Relaxed structures: BiCuSeO

Films of BiCuSeO with (100) faces were cut to different thicknesses. Each has the bulk's composition, and bare surfaces. Indices refer to the conventional cell of the ordered crystal (P4/nmm). The in-plane lattice was held at the bulk's, and all atoms relaxed.

BiCuSeO (P4/nmm), relaxed in PBE (GPAW):
{"group": "P4/nmm", "origin": 2, "cell": {"a": 3.949, "c": 9.109}, "sites": [["Bi", "2c", 0.25, 0.25, 0.8606], ["Cu", "2b", 0.25, 0.75, 0.5], ["O", "2a", 0.25, 0.75, 0], ["Se", "2c", 0.25, 0.25, 0.3262]]}

The (100) surface of BiCuSeO (P4/nmm), 4.0 Å film, relaxed in PBE (GPAW):
8
Lattice="3.949 0 0 0 9.1063 0 0 0 14.9777" pbc="T T F"
Se 1.974 6.196 6.399
O 0 0.059 6.493
Bi 1.974 1.285 6.849
Cu 0 5.054 7.05
Cu 1.974 4.052 7.928
Bi 0 7.821 8.129
O 1.974 9.047 8.485
Se 0 2.911 8.579

The (100) surface of BiCuSeO (P4/nmm), 5.9 Å film, relaxed in PBE (GPAW):
12
Lattice="3.949 0 0 0 9.1063 0 0 0 16.9554" pbc="T T F"
Se 1.974 5.903 6.219
O 0 0.012 6.588
Bi 1.974 1.126 6.661
Cu 0 4.765 6.958
Se 0 2.819 8.478
Cu 1.974 5.236 8.478
Bi 0 7.693 8.478
O 1.974 9.019 8.478
Cu 0 4.765 9.998
Bi 1.974 1.126 10.295
O 0 0.012 10.367
Se 1.974 5.903 10.737
